Crystal record: Li2Mn2BiO6 (C2/m)

The starting structure is that of Li2Cu2TeO6 (C2/m), with Cu replaced by Mn, and Te replaced by Bi.

VASP relaxed the atoms and the lattice in PBE+U, with PBE PAW potentials (Li_sv, O, Mn_pv, Bi), a 520 eV cutoff, Gaussian smearing of 0.05 eV, U = 3.9 eV on Mn d and 5×5×5 k-points along the computed cell's own vectors. r2SCAN was run once at that geometry, with no U, from the same starting spins. The spins are collinear and spin–orbit coupling is left out, so no moment has an orbital part. An atom's moment is the part within a sphere round it, so the atoms' moments needn't add up to the cell's. In a test, such moments on V to Ni lay typically 0.2 to 0.4 μB from measured ordered moments. In a test, a search of spin orders like the one below ended with antiparallel spins for three in four known antiferromagnets, and with parallel ones for seven in eight ferromagnets.

Computing times, on virtual CPUs of a shared Intel Xeon server
Method | k-points | Work | Runs | Total CPU time
PBE+U (VASP) | 5×5×5 | 1 cell of 11 atoms, relaxed | 7 | 52 min
r2SCAN (VASP) | 5×5×5 | 1 cell of 11 atoms, fixed geometry | 1 | 14 min
A total includes any relaxation, mostly from another method's geometry, and further runs for band edges, spin states, other properties or references, whose cells and meshes can differ.

The PBE+U formation energy is against the pure elements, each relaxed by the same method but with no U on Mn. It includes the fitted corrections of Wang et al. (2021) that the Materials Project uses: −0.687 eV for each O and −1.668 eV for each Mn. In a test on known compounds, such values lay typically 0.05 eV per atom from measured enthalpies, and over 0.18 in one case of ten. It doesn't show whether the crystal is stable against other compounds.

Net spin moment of the 11-atom cell: PBE+U gives 7.00 μB, r2SCAN gives 7.00 μB
Formation energy: PBE+U gives −1.903 eV/atom
Volume: PBE+U gives 12.50 Å³ per atom

In PBE+U the state given has parallel spins, and a gap at the computed k-points. Its spins started with sizes of 5 μB on Mn. The crystal was first relaxed from a start with parallel spins, and two other patterns of signs were then tried at that geometry. The first state is the one given. The nearest other had antiparallel spins that cancel, and lay within 1 meV per atom of Mn of it, above or below. So small a difference leaves the true order open. The relaxation kept the symmetry of the atoms and their starting spins. Any distortions of under 0.02 Å were then averaged out.

The crystal is monoclinic (C2/m). Its 11-atom cell in fractional coordinates:
a, b, c = 5.476, 5.476, 5.472 Å; α, β, γ = 100.58°, 100.58°, 116.59°
Li 0.7766 0.2234 0.5
Li 0.2234 0.7766 0.5
O 0.2937 0.2937 0.8077
O 0.7063 0.7063 0.1923
O 0.6032 0.9912 0.7721
O 0.9912 0.6032 0.7721
O 0.3968 0.0088 0.2279
O 0.0088 0.3968 0.2279
Mn 0.3388 0.6612 0
Mn 0.6612 0.3388 0
Bi 0 0 0

Spin moments in μB, in the same order of atoms:
PBE+U: 0.00 0.00 −0.14 −0.14 −0.10 −0.10 −0.10 −0.10 3.83 3.83 −0.10
r2SCAN: 0.00 0.00 −0.11 −0.11 −0.06 −0.06 −0.06 −0.06 3.67 3.67 −0.07